Relaxed structures: YIn3

In YIn3, every In atom was replaced by Sn or Pt. Each began in the structure of YIn3, and the atoms and the lattice relaxed within its symmetry.

YIn3 (Pm-3m), relaxed in rev-vdW-DF2 (Quantum ESPRESSO):
{"group": "Pm-3m", "cell": {"a": 4.595}, "sites": [["In", "3c", 0, 0.5, 0.5], ["Y", "1a", 0, 0, 0]]}

YPt3 (Pm-3m), relaxed in rev-vdW-DF2 (Quantum ESPRESSO):
{"group": "Pm-3m", "cell": {"a": 4.093}, "sites": [["Pt", "3c", 0, 0.5, 0.5], ["Y", "1a", 0, 0, 0]]}

YSn3 (Pm-3m), held on the lattice of YIn3, relaxed in PBEsol (our DFT code):
{"group": "Pm-3m", "cell": {"a": 4.565}, "sites": [["Sn", "3c", 0, 0.5, 0.5], ["Y", "1a", 0, 0, 0]]}
